Relaxed structures from a DFT study of interstitial P in ZrO2 (Pca21)

They can include metastable forms and reference structures, such as a clean host or a free molecule. Learned potentials proposed many of the starting structures, and made any amorphous part.

A periodic cell (O64PZr32, charge +1), relaxed in HSE06:
97
Lattice="10.5722 0 0 5.2861 -10.1442 0 5.2861 0 -10.1948" pbc="T T T"
Zr 16.093 -8.926 -10.173
Zr 10.677 -8.999 -10.097
Zr 8.103 -1.167 -10.121
P 13.706 -8.47 -9.807
O 19.904 -9.974 -8.899
O 17.32 -5.267 -8.94
O 12.025 -5.225 -8.933
O 9.388 -4.925 -8.929
O 14.657 -4.868 -8.931
O 12.056 -0.148 -8.906
O 6.574 -0.436 -8.81
O 9.483 -0.001 -8.806
O 13.827 -7.338 -8.585
O 16.557 -7.922 -8.374
O 8.643 -7.295 -8.408
O 11.284 -2.89 -8.396
O 8.64 -2.277 -8.375
O 13.897 -2.216 -8.378
O 11.238 -8.024 -8.327
O 5.967 -2.983 -8.304
Zr 15.746 -6.227 -7.654
Zr 18.339 -8.962 -7.619
Zr 10.402 -6.281 -7.646
Zr 7.775 -3.913 -7.631
Zr 13.03 -3.879 -7.616
Zr 5.055 -1.266 -7.634
Zr 10.445 -1.266 -7.559
Zr 12.901 -9.157 -7.539
O 9.103 -10.007 -6.363
O 6.481 -5.286 -6.382
O 11.77 -5.267 -6.375
O 9.135 -4.937 -6.378
O 14.411 -4.937 -6.395
O 14.372 -10.02 -6.301
O 6.431 -0.232 -6.305
O 11.748 -0.167 -6.343
O 9.828 -7.302 -5.86
O 15.104 -7.313 -5.936
O 12.451 -2.862 -5.862
O 7.194 -7.958 -5.805
O 12.461 -7.957 -5.838
O 7.218 -2.918 -5.784
O 4.523 -2.254 -5.823
O 9.825 -2.246 -5.787
Zr 15.983 -8.956 -5.097
Zr 10.718 -8.944 -5.071
Zr 8.098 -6.28 -5.087
Zr 13.375 -6.283 -5.111
Zr 5.439 -3.906 -5.108
Zr 10.726 -3.914 -5.077
Zr 13.366 -1.212 -5.096
Zr 8.08 -1.22 -5.035
O 9.346 -9.963 -3.834
O 14.671 -9.966 -3.782
O 6.704 -5.255 -3.843
O 12.03 -5.23 -3.84
O 9.346 -4.894 -3.838
O 14.651 -4.905 -3.838
O 6.715 -0.164 -3.799
O 12.002 -0.196 -3.816
O 6.042 -7.936 -3.282
O 11.311 -7.922 -3.3
O 8.684 -7.283 -3.301
O 13.976 -7.291 -3.329
O 6.001 -2.851 -3.308
O 11.29 -2.861 -3.271
O 3.367 -2.194 -3.303
O 8.663 -2.152 -3.225
Zr 7.791 -8.991 -2.663
Zr 5.129 -6.261 -2.568
Zr 10.462 -6.23 -2.552
Zr 13.071 -3.876 -2.56
Zr 7.738 -3.83 -2.628
Zr 13.067 -8.965 -2.548
Zr 5.115 -1.175 -2.536
Zr 10.441 -1.162 -2.495
O 9.108 -10.006 -1.333
O 6.538 -5.199 -1.319
O 11.856 -5.177 -1.296
O 3.892 -4.897 -1.287
O 9.228 -4.649 -1.345
O 6.504 -0.185 -1.272
O 14.412 -9.951 -1.248
O 1.222 -0.021 -1.239
O 12.524 -7.903 -0.785
O 7.433 -7.744 -0.711
O 4.657 -7.286 -0.736
O 9.963 -6.987 -0.747
O 7.226 -2.885 -0.731
O 1.939 -2.8 -0.745
O 4.566 -2.198 -0.743
O 9.92 -2.105 -0.653
Zr 8.159 -5.837 -0.113
Zr 13.411 -6.249 -0.013
Zr 5.429 -3.857 -0.005
Zr 10.816 -3.822 -0.006
Zr 8.075 -1.179 -0.001

A periodic cell (O64PZr32, net moment 1 μB), relaxed in HSE06:
97
Lattice="10.5722 0 0 5.2861 -10.1442 0 5.2861 0 -10.1948" pbc="T T T"
Zr 16.038 -8.97 -10.193
Zr 13.378 -6.292 -10.19
Zr 8.125 -1.214 -10.185
O 19.969 -9.968 -9.032
O 17.242 -5.213 -8.954
O 6.766 -0.133 -8.965
O 14.691 -9.99 -8.912
O 11.98 -5.252 -8.912
O 14.624 -4.91 -8.921
O 9.339 -4.799 -8.927
O 12.043 -0.17 -8.916
O 11.213 -7.839 -8.605
O 16.551 -7.943 -8.378
O 13.883 -7.317 -8.363
O 8.488 -7.052 -8.399
O 11.316 -2.872 -8.392
O 6.029 -2.847 -8.395
O 13.965 -2.192 -8.385
O 8.65 -2.175 -8.344
Zr 15.686 -6.257 -7.65
Zr 7.732 -3.868 -7.661
Zr 13.073 -3.878 -7.665
Zr 13.115 -9.055 -7.591
Zr 18.314 -8.892 -7.63
Zr 10.325 -6.078 -7.597
Zr 5.178 -1.18 -7.598
Zr 10.46 -1.188 -7.645
P 10.308 -8.689 -7.514
O 14.486 -9.973 -6.375
O 6.497 -5.272 -6.393
O 11.792 -5.238 -6.382
O 9.149 -4.852 -6.373
O 14.427 -4.913 -6.38
O 11.792 -0.162 -6.378
O 9.109 -10.061 -6.327
O 6.671 -0.406 -6.267
O 12.573 -7.993 -5.817
O 7.269 -7.949 -5.81
O 15.18 -7.274 -5.831
O 7.265 -2.968 -5.782
O 12.517 -2.888 -5.848
O 4.602 -2.247 -5.829
O 9.904 -2.204 -5.814
O 9.946 -7.082 -5.477
Zr 16.045 -8.972 -5.092
Zr 8.118 -6.256 -5.053
Zr 13.404 -6.266 -5.105
Zr 5.477 -3.913 -5.096
Zr 10.759 -3.901 -5.08
Zr 8.146 -1.243 -5.082
Zr 13.39 -1.237 -5.077
Zr 10.839 -8.97 -5.018
O 9.403 -9.974 -3.801
O 14.687 -9.999 -3.842
O 6.719 -5.271 -3.805
O 12.023 -5.262 -3.832
O 14.659 -4.915 -3.83
O 9.352 -4.849 -3.79
O 6.767 -0.169 -3.78
O 12.039 -0.192 -3.849
O 6.01 -7.988 -3.265
O 13.95 -7.289 -3.316
O 6.02 -2.885 -3.269
O 11.329 -2.89 -3.301
O 3.386 -2.216 -3.267
O 11.323 -7.959 -3.216
O 8.615 -7.242 -3.194
O 8.661 -2.221 -3.249
Zr 7.815 -8.988 -2.576
Zr 5.132 -6.279 -2.56
Zr 10.398 -6.262 -2.566
Zr 10.42 -1.232 -2.587
Zr 13.083 -8.953 -2.53
Zr 7.773 -3.911 -2.538
Zr 13.076 -3.907 -2.546
Zr 5.154 -1.197 -2.533
O 9.161 -9.978 -1.26
O 14.457 -10.004 -1.323
O 6.506 -5.28 -1.264
O 11.776 -5.249 -1.298
O 3.879 -4.905 -1.282
O 9.139 -4.915 -1.257
O 1.259 -0.241 -1.339
O 6.523 -0.197 -1.254
O 7.22 -7.979 -0.771
O 4.541 -7.323 -0.811
O 9.878 -2.207 -0.752
O 12.514 -7.963 -0.717
O 9.867 -7.275 -0.712
O 1.953 -2.898 -0.729
O 7.236 -2.896 -0.723
O 4.597 -2.204 -0.724
Zr 5.478 -9.022 -0.22
Zr 13.352 -6.246 -0.018
Zr 5.474 -3.897 -0.014
Zr 10.732 -3.897 -0.008
Zr 8.106 -1.208 -0.002

A periodic cell (O64PZr32, charge -1), relaxed in HSE06:
97
Lattice="10.5722 0 0 5.2861 -10.1442 0 5.2861 0 -10.1948" pbc="T T T"
Zr 16.037 -8.967 -10.187
Zr 13.362 -6.308 -10.176
Zr 10.748 -3.914 -10.19
Zr 16.005 -3.891 -10.191
Zr 8.122 -1.214 -10.186
O 19.905 -10.141 -9.155
O 6.763 -0.141 -8.972
O 14.679 -9.988 -8.92
O 12.005 -5.23 -8.908
O 17.253 -5.214 -8.947
O 14.643 -4.927 -8.917
O 9.339 -4.829 -8.916
O 12.023 -0.187 -8.926
O 11.288 -7.784 -8.647
O 16.571 -7.957 -8.378
O 8.497 -7.079 -8.401
O 11.301 -2.878 -8.379
O 6.03 -2.833 -8.403
O 8.656 -2.18 -8.352
O 13.95 -2.233 -8.393
O 13.907 -7.315 -8.341
Zr 18.388 -8.925 -7.665
Zr 15.705 -6.27 -7.651
Zr 7.736 -3.868 -7.662
Zr 13.082 -3.881 -7.66
Zr 10.463 -1.181 -7.656
Zr 13.089 -9.041 -7.577
Zr 5.149 -1.124 -7.648
P 10.384 -8.639 -7.497
Zr 10.342 -6.131 -7.541
O 14.501 -9.966 -6.394
O 6.503 -5.264 -6.39
O 11.81 -5.253 -6.362
O 14.442 -4.908 -6.376
O 9.148 -4.845 -6.363
O 11.823 -0.176 -6.389
O 9.133 -10.037 -6.304
O 6.674 -0.405 -6.293
O 7.303 -7.95 -5.834
O 15.207 -7.262 -5.818
O 7.266 -2.963 -5.783
O 12.515 -2.893 -5.834
O 4.594 -2.236 -5.839
O 9.906 -2.197 -5.81
O 12.628 -8.002 -5.745
O 9.956 -7.014 -5.379
Zr 16.07 -8.972 -5.119
Zr 13.419 -6.251 -5.092
Zr 5.475 -3.893 -5.106
Zr 10.755 -3.901 -5.079
Zr 8.141 -1.226 -5.097
Zr 13.4 -1.234 -5.082
Zr 10.836 -8.93 -5.022
Zr 8.104 -6.251 -5.041
O 14.688 -9.985 -3.874
O 12.035 -0.19 -3.851
O 9.398 -9.962 -3.795
O 6.713 -5.258 -3.798
O 12.021 -5.256 -3.821
O 14.661 -4.903 -3.824
O 9.341 -4.821 -3.772
O 6.76 -0.156 -3.795
O 6.012 -7.975 -3.296
O 13.946 -7.267 -3.293
O 6.012 -2.872 -3.278
O 11.322 -2.885 -3.303
O 3.377 -2.211 -3.265
O 8.639 -2.204 -3.255
O 11.316 -7.95 -3.186
O 8.592 -7.231 -3.167
Zr 7.799 -8.984 -2.567
Zr 5.133 -6.282 -2.556
Zr 10.38 -6.254 -2.566
Zr 10.407 -1.218 -2.603
Zr 13.08 -8.944 -2.544
Zr 7.765 -3.905 -2.529
Zr 13.066 -3.903 -2.539
Zr 5.143 -1.191 -2.54
O 14.447 -10.007 -1.372
O 9.149 -9.987 -1.262
O 6.488 -5.301 -1.255
O 11.762 -5.247 -1.29
O 3.868 -4.911 -1.277
O 1.232 -0.235 -1.333
O 6.513 -0.198 -1.268
O 9.117 -4.935 -1.247
O 7.216 -7.99 -0.779
O 4.54 -7.338 -0.808
O 9.856 -2.239 -0.796
O 12.521 -7.974 -0.705
O 9.864 -7.281 -0.7
O 1.948 -2.897 -0.73
O 7.215 -2.939 -0.729
O 4.596 -2.211 -0.724
Zr 5.45 -9.039 -0.172
Zr 13.358 -6.251 -0.008
Zr 8.077 -1.214 -0.046

A periodic cell (O64PZr32, charge -2, net moment 1 μB), relaxed in HSE06:
97
Lattice="10.5722 0 0 5.2861 -10.1442 0 5.2861 0 -10.1948" pbc="T T T"
Zr 18.658 -6.318 -10.17
Zr 10.58 -3.782 -10.104
O 8.918 -2.742 -9.123
O 19.812 -9.854 -8.982
O 17.287 -5.327 -9.012
O 14.632 -4.891 -8.986
O 6.657 -0.237 -8.964
O 11.909 -0.196 -8.982
O 14.562 -10.075 -8.939
O 12.02 -5.242 -8.921
O 9.442 -5.109 -8.897
O 11.275 -8.011 -8.412
O 16.5 -7.971 -8.395
O 13.907 -7.285 -8.391
O 8.608 -7.303 -8.305
O 13.81 -2.075 -8.302
O 11.23 -2.925 -8.191
P 5.784 -3.05 -8.057
Zr 13.063 -9.005 -7.671
Zr 18.214 -8.957 -7.686
Zr 15.736 -6.213 -7.69
Zr 13.052 -3.872 -7.666
Zr 10.484 -6.336 -7.625
Zr 8.062 -3.854 -7.579
Zr 4.987 -0.819 -7.592
Zr 10.264 -1.233 -7.549
O 8.293 -1.808 -7.141
O 9.048 -9.865 -6.354
O 6.626 -5.382 -6.403
O 11.864 -5.273 -6.398
O 14.486 -4.868 -6.423
O 11.735 -0.204 -6.416
O 6.447 -0.049 -6.377
O 14.479 -9.8 -6.332
O 9.293 -4.893 -6.336
O 12.491 -7.895 -5.862
O 7.197 -7.988 -5.796
O 9.867 -7.249 -5.789
O 15.185 -7.208 -5.829
O 12.588 -2.949 -5.77
O 4.62 -2.03 -5.623
O 10.064 -2.102 -5.518
O 7.381 -3.17 -5.387
Zr 5.504 -3.854 -5.169
Zr 10.737 -8.914 -5.058
Zr 16.002 -8.95 -5.102
Zr 8.075 -6.255 -5.121
Zr 13.427 -6.252 -5.143
Zr 10.797 -3.926 -5.067
Zr 8.133 -1.269 -5.129
Zr 13.34 -1.194 -5.108
O 12.006 -5.285 -3.868
O 6.719 -0.184 -3.876
O 14.623 -9.995 -3.821
O 9.312 -9.919 -3.844
O 6.662 -5.331 -3.817
O 9.333 -4.92 -3.828
O 14.644 -4.877 -3.844
O 11.968 -0.189 -3.849
O 11.281 -7.975 -3.261
O 8.612 -7.293 -3.289
O 13.911 -7.288 -3.305
O 3.262 -2.156 -3.282
O 5.96 -7.97 -3.243
O 11.247 -2.977 -3.215
O 5.933 -2.93 -3.245
O 8.586 -2.188 -3.154
Zr 5.104 -1.186 -2.673
Zr 7.726 -8.976 -2.582
Zr 13.065 -8.998 -2.568
Zr 10.361 -6.295 -2.58
Zr 7.669 -3.906 -2.586
Zr 13.067 -3.913 -2.592
Zr 10.367 -1.245 -2.579
Zr 5.104 -6.243 -2.549
O 11.79 -5.343 -1.37
O 9.123 -9.957 -1.303
O 14.422 -10.001 -1.297
O 6.44 -5.255 -1.27
O 9.086 -4.931 -1.325
O 1.19 -0.204 -1.325
O 6.476 -0.197 -1.34
O 3.801 -4.904 -1.244
O 4.579 -2.183 -0.984
O 12.403 -2.885 -0.854
O 4.553 -7.319 -0.758
O 7.197 -7.968 -0.741
O 12.488 -8.015 -0.708
O 9.84 -7.281 -0.746
O 9.801 -2.228 -0.731
O 7.144 -2.903 -0.63
Zr 10.713 -3.981 -0.222
Zr 5.445 -8.992 -0.071
Zr 2.82 -1.256 -0.115
Zr 10.699 -9.01 -0.043
Zr 8.041 -6.26 -0.011
Zr 8.043 -1.209 -0.017

A periodic cell (O64PZr32, charge -3), relaxed in HSE06:
97
Lattice="10.5722 0 0 5.2861 -10.1442 0 5.2861 0 -10.1948" pbc="T T T"
Zr 18.656 -6.306 -10.181
Zr 10.573 -3.777 -10.097
O 8.94 -2.709 -9.115
O 14.578 -10.071 -8.951
O 19.84 -9.887 -8.98
O 17.256 -5.384 -9.047
O 14.528 -4.974 -9.044
O 6.675 -0.226 -8.974
O 11.914 -0.181 -8.986
O 11.979 -5.244 -8.929
O 9.41 -5.091 -8.905
O 11.277 -8.005 -8.411
O 16.508 -7.962 -8.374
O 13.91 -7.315 -8.397
O 8.623 -7.317 -8.328
O 13.759 -2.055 -8.316
O 11.229 -2.934 -8.175
P 16.282 -3.196 -7.937
Zr 13.074 -9.01 -7.678
Zr 18.236 -8.963 -7.689
Zr 15.733 -6.149 -7.695
Zr 13.077 -3.881 -7.678
Zr 10.467 -6.317 -7.642
Zr 8.05 -3.752 -7.562
Zr 10.296 -1.211 -7.554
Zr 5.042 -0.919 -7.613
O 8.341 -1.754 -7.134
O 9.087 -9.894 -6.382
O 6.647 -5.423 -6.38
O 11.848 -5.276 -6.403
O 14.424 -4.931 -6.406
O 11.764 -0.205 -6.416
O 6.462 -0.075 -6.381
O 14.508 -9.775 -6.333
O 9.284 -4.886 -6.344
O 12.495 -7.915 -5.861
O 7.23 -8.012 -5.786
O 9.868 -7.256 -5.804
O 15.196 -7.206 -5.799
O 12.604 -2.95 -5.773
O 4.634 -2.014 -5.573
O 10.084 -2.093 -5.504
O 7.401 -3.145 -5.39
Zr 5.508 -3.865 -5.209
Zr 10.736 -8.929 -5.082
Zr 16.018 -8.936 -5.107
Zr 8.087 -6.25 -5.126
Zr 13.411 -6.269 -5.134
Zr 10.803 -3.928 -5.08
Zr 8.151 -1.241 -5.128
Zr 13.351 -1.188 -5.112
O 9.31 -9.909 -3.851
O 12.003 -5.278 -3.866
O 6.72 -0.182 -3.879
O 14.626 -9.986 -3.823
O 6.665 -5.32 -3.822
O 9.336 -4.912 -3.838
O 14.641 -4.867 -3.85
O 11.971 -0.188 -3.848
O 11.278 -7.966 -3.277
O 8.606 -7.282 -3.281
O 13.905 -7.279 -3.282
O 5.939 -2.926 -3.254
O 3.249 -2.144 -3.268
O 5.96 -7.963 -3.243
O 11.245 -2.969 -3.218
O 8.588 -2.175 -3.141
Zr 5.099 -1.19 -2.683
Zr 7.725 -8.971 -2.581
Zr 13.051 -8.996 -2.565
Zr 10.362 -6.283 -2.582
Zr 5.1 -6.232 -2.562
Zr 7.667 -3.902 -2.592
Zr 13.055 -3.903 -2.584
Zr 10.372 -1.24 -2.576
O 11.778 -5.323 -1.368
O 9.116 -9.961 -1.305
O 14.415 -9.996 -1.299
O 6.438 -5.255 -1.278
O 3.802 -4.901 -1.252
O 9.084 -4.926 -1.34
O 1.182 -0.208 -1.326
O 6.463 -0.188 -1.339
O 4.578 -2.187 -0.995
O 4.561 -7.313 -0.76
O 9.833 -7.28 -0.759
O 12.399 -2.889 -0.837
O 7.198 -7.992 -0.743
O 12.485 -8.009 -0.715
O 9.812 -2.223 -0.698
O 7.14 -2.905 -0.628
Zr 5.439 -8.991 -0.063
Zr 10.698 -3.981 -0.146
Zr 2.817 -1.253 -0.114
Zr 10.695 -8.988 -0.028
Zr 8.017 -6.255 -0.025
Zr 8.045 -1.207 -0.015

A periodic cell (O64PZr32, charge +5), relaxed in DD-RSH-CAM:
97
Lattice="10.5722 0 0 5.2861 -10.1442 0 5.2861 0 -10.1948" pbc="T T T"
Zr 16.045 -3.86 -10.174
Zr 16.04 -8.939 -10.14
Zr 10.711 -3.829 -10.14
Zr 8.058 -1.209 -10.136
O 17.369 -5.201 -8.869
O 9.355 -4.891 -8.914
O 14.811 -4.915 -8.908
O 12.029 -0.181 -8.898
O 6.737 -0.009 -8.897
O 14.67 -9.975 -8.849
O 20.014 -9.919 -8.846
O 12.355 -5.276 -8.708
O 8.514 -7.455 -8.599
O 6.096 -2.686 -8.565
O 14.059 -2.156 -8.557
O 16.488 -7.942 -8.412
O 11.396 -2.859 -8.426
O 8.68 -2.224 -8.431
O 13.717 -7.219 -8.311
O 11.357 -7.379 -8.218
Zr 13.157 -9.141 -7.584
Zr 18.27 -9.044 -7.598
Zr 15.699 -6.273 -7.559
Zr 7.611 -3.779 -7.557
Zr 13.182 -3.61 -7.597
Zr 10.397 -1.258 -7.61
Zr 5.125 -1.155 -7.621
P 12.478 -6.385 -7.461
Zr 9.708 -6.315 -7.477
O 13.687 -5.495 -6.678
O 11.377 -5.423 -6.588
O 11.708 -10.104 -6.354
O 5.992 -4.931 -6.371
O 9.041 -10.126 -6.309
O 14.378 -10.073 -6.297
O 12.511 -7.553 -6.253
O 8.656 -5.064 -6.251
O 11.706 -0.191 -6.311
O 14.868 -2.51 -6.161
O 17.661 -7.833 -6.002
O 12.379 -2.902 -5.897
O 7.007 -2.619 -5.912
O 9.737 -2.38 -5.948
O 9.609 -7.473 -5.791
O 15.082 -7.377 -5.798
Zr 10.645 -8.98 -5
Zr 16.065 -8.929 -5.036
Zr 10.689 -3.901 -5.05
Zr 13.306 -1.257 -5.044
Zr 8.125 -1.225 -4.979
Zr 5.411 -3.664 -4.894
Zr 7.961 -6.477 -4.736
Zr 13.41 -6.5 -4.701
O 14.732 -5.034 -3.915
O 9.438 -10.041 -3.76
O 14.754 -10.013 -3.759
O 12.102 -5.152 -3.836
O 9.49 -5.033 -3.791
O 6.778 -0.114 -3.78
O 12.114 -0.115 -3.751
O 11.698 -7.708 -3.665
O 6.806 -5.1 -3.697
O 6.364 -7.691 -3.497
O 11.436 -2.754 -3.463
O 3.629 -2.384 -3.519
O 8.815 -2.29 -3.379
O 6.197 -2.709 -3.274
O 8.935 -7.442 -3.214
O 14.255 -7.44 -3.178
Zr 13.106 -3.825 -2.563
Zr 13.113 -9.001 -2.476
Zr 10.557 -6.267 -2.515
Zr 5.263 -6.209 -2.463
Zr 5.187 -1.169 -2.452
Zr 10.512 -1.208 -2.511
Zr 7.821 -8.986 -2.421
Zr 7.869 -3.796 -2.441
O 11.835 -5.172 -1.265
O 3.899 -4.873 -1.333
O 9.22 -4.908 -1.291
O 9.139 -10.016 -1.197
O 14.463 -9.929 -1.206
O 1.178 -0.083 -1.225
O 6.531 -0.123 -1.243
O 6.554 -5.191 -1.12
O 12.396 -7.82 -0.926
O 12.468 -2.735 -0.929
O 9.809 -2.254 -0.867
O 7.173 -7.857 -0.772
O 7.189 -2.794 -0.754
O 4.534 -2.245 -0.768
O 9.844 -7.296 -0.724
O 4.584 -7.234 -0.737
Zr 8.177 -6.21 -0.089
Zr 13.359 -6.196 -0.068
Zr 5.406 -8.897 0
Zr 8.129 -1.156 -0.012

A periodic cell (O64PZr32, charge +4, net moment 1 μB), relaxed in DD-RSH-CAM:
97
Lattice="10.5722 0 0 5.2861 -10.1442 0 5.2861 0 -10.1948" pbc="T T T"
Zr 16.504 -8.976 -10.158
Zr 18.734 -6.201 -10.16
Zr 16.049 -3.889 -10.182
Zr 10.698 -3.801 -10.172
Zr 7.981 -1.257 -10.152
Zr 10.639 -9.006 -10.114
P 14.17 -8.45 -10.085
O 14.291 -9.751 -9.009
O 19.905 -9.989 -8.871
O 12.004 -5.158 -8.883
O 17.336 -5.223 -8.916
O 14.655 -4.957 -8.921
O 9.386 -4.88 -8.904
O 6.595 -0.224 -8.88
O 12.04 -0.194 -8.864
O 13.932 -7.471 -8.774
O 11.282 -7.926 -8.362
O 16.664 -7.911 -8.384
O 8.677 -7.299 -8.416
O 6.023 -2.875 -8.404
O 11.274 -2.831 -8.387
O 13.949 -2.259 -8.412
O 8.648 -2.147 -8.409
Zr 10.376 -6.264 -7.602
Zr 15.768 -6.247 -7.628
Zr 7.772 -3.865 -7.622
Zr 13.036 -3.848 -7.566
Zr 5.08 -1.241 -7.617
Zr 12.855 -9.031 -7.496
Zr 18.378 -8.944 -7.526
Zr 10.413 -1.243 -7.539
O 14.351 -10.039 -6.391
O 6.469 -5.246 -6.382
O 9.1 -4.927 -6.356
O 14.407 -4.941 -6.386
O 9.084 -10.02 -6.281
O 11.755 -5.242 -6.347
O 6.403 -0.165 -6.328
O 11.71 -0.134 -6.349
O 15.054 -7.351 -6.007
O 9.792 -7.321 -5.854
O 7.18 -2.864 -5.857
O 9.832 -2.255 -5.868
O 7.166 -7.926 -5.794
O 12.421 -7.924 -5.813
O 12.451 -2.85 -5.847
O 4.519 -2.265 -5.846
Zr 15.971 -8.945 -5.104
Zr 8.085 -6.261 -5.064
Zr 13.374 -6.262 -5.094
Zr 5.428 -3.905 -5.103
Zr 10.718 -3.911 -5.073
Zr 8.071 -1.225 -5.072
Zr 10.685 -8.947 -5.011
Zr 13.369 -1.242 -5.037
O 14.669 -9.995 -3.822
O 12.003 -5.266 -3.813
O 6.718 -5.227 -3.819
O 9.373 -4.926 -3.819
O 14.636 -4.91 -3.83
O 6.734 -0.165 -3.832
O 11.996 -0.185 -3.836
O 9.355 -9.997 -3.707
O 14.016 -7.321 -3.38
O 6.05 -7.923 -3.273
O 11.317 -7.939 -3.259
O 8.678 -7.294 -3.276
O 11.317 -2.863 -3.311
O 6.028 -2.842 -3.324
O 3.391 -2.227 -3.265
O 8.675 -2.218 -3.306
Zr 7.733 -8.983 -2.671
Zr 13.128 -8.988 -2.612
Zr 10.445 -6.245 -2.584
Zr 7.773 -3.865 -2.585
Zr 13.039 -3.904 -2.559
Zr 5.115 -6.25 -2.548
Zr 5.187 -1.244 -2.548
Zr 10.434 -1.194 -2.535
O 14.448 -9.975 -1.254
O 11.766 -5.262 -1.261
O 6.493 -5.226 -1.272
O 3.866 -4.87 -1.266
O 9.166 -4.834 -1.297
O 6.606 -0.244 -1.309
O 1.232 -0.115 -1.27
O 9.122 -9.638 -1.095
O 12.626 -7.864 -0.842
O 1.907 -2.883 -0.765
O 4.688 -7.269 -0.743
O 9.752 -7.281 -0.685
O 7.191 -2.895 -0.746
O 9.871 -2.202 -0.741
O 4.533 -2.074 -0.728
O 7.462 -8.035 -0.516
Zr 8.017 -5.908 -0.009
Zr 8.139 -1.25 0.001

A periodic cell (O64PZr32, charge +3), relaxed in DD-RSH-CAM:
97
Lattice="10.5722 0 0 5.2861 -10.1442 0 5.2861 0 -10.1948" pbc="T T T"
Zr 13.399 -6.257 -10.193
Zr 18.675 -6.267 -10.17
Zr 10.753 -3.931 -10.173
Zr 10.699 -8.938 -10.107
Zr 8.041 -1.263 -10.13
O 12.017 -0.198 -8.982
O 14.699 -9.99 -8.922
O 19.934 -9.997 -8.879
O 12.033 -5.256 -8.938
O 17.308 -5.242 -8.924
O 9.377 -4.928 -8.946
O 14.672 -4.926 -8.928
O 6.747 -0.171 -8.907
O 16.621 -7.952 -8.396
O 8.714 -7.327 -8.41
O 13.996 -7.289 -8.407
O 11.347 -2.888 -8.426
O 6.042 -2.826 -8.447
O 8.694 -2.202 -8.375
O 13.985 -2.238 -8.431
O 11.364 -7.95 -8.336
Zr 13.218 -9.014 -7.78
Zr 18.329 -8.995 -7.712
Zr 10.456 -6.259 -7.683
Zr 15.733 -6.271 -7.656
Zr 7.779 -3.863 -7.693
Zr 13.09 -3.927 -7.67
Zr 10.497 -1.192 -7.664
Zr 5.084 -1.24 -7.646
O 14.506 -10.022 -6.4
O 11.896 -5.317 -6.398
O 6.526 -5.225 -6.382
O 14.492 -4.902 -6.379
O 9.175 -4.756 -6.422
O 6.687 -0.217 -6.406
O 11.793 -0.143 -6.382
O 9.038 -10.022 -6.333
O 15.239 -7.293 -5.851
O 7.242 -2.886 -5.866
O 12.533 -2.933 -5.894
O 4.584 -2.201 -5.875
O 9.996 -2.249 -5.866
O 12.714 -8.151 -5.767
O 7.492 -7.949 -5.753
O 9.934 -6.955 -5.83
P 11.748 -9.273 -5.279
Zr 8.052 -5.989 -5.157
Zr 16.069 -8.988 -5.051
Zr 13.498 -6.216 -5.083
Zr 10.813 -3.983 -5.114
Zr 5.465 -3.841 -5.083
Zr 8.35 -1.368 -5.134
Zr 13.341 -1.331 -5.042
Zr 9.437 -8.568 -4.857
O 12.342 -10.087 -4.08
O 14.821 -10.048 -3.821
O 12.058 -5.274 -3.84
O 6.744 -5.178 -3.807
O 14.7 -4.962 -3.848
O 9.381 -4.934 -3.839
O 12.083 -0.184 -3.787
O 4.039 0.001 -3.649
O 8.635 -7.377 -3.374
O 11.344 -2.878 -3.367
O 11.24 -7.951 -3.276
O 6.025 -7.946 -3.259
O 13.963 -7.3 -3.322
O 6.062 -2.785 -3.346
O 3.4 -2.369 -3.345
O 8.71 -2.245 -3.316
Zr 13.11 -8.883 -2.457
Zr 5.145 -6.288 -2.523
Zr 10.438 -6.304 -2.543
Zr 13.04 -3.951 -2.527
Zr 7.783 -3.873 -2.514
Zr 10.458 -1.241 -2.533
Zr 7.665 -9.015 -2.357
Zr 5.044 -1.324 -2.415
O 6.447 -0.154 -1.396
O 14.382 -10.005 -1.252
O 6.495 -5.254 -1.272
O 11.754 -5.271 -1.275
O 3.837 -4.954 -1.283
O 9.12 -4.927 -1.276
O 9.058 -10.051 -1.174
O 1.133 -0.16 -1.221
O 4.533 -7.327 -0.769
O 9.804 -7.338 -0.794
O 12.451 -2.873 -0.792
O 7.158 -2.842 -0.8
O 9.818 -2.261 -0.783
O 7.164 -7.937 -0.678
O 12.472 -7.936 -0.732
O 4.502 -2.289 -0.726
Zr 10.729 -8.976 -0.045
Zr 10.722 -3.907 -0.013
Zr 8.103 -1.23 -0.024
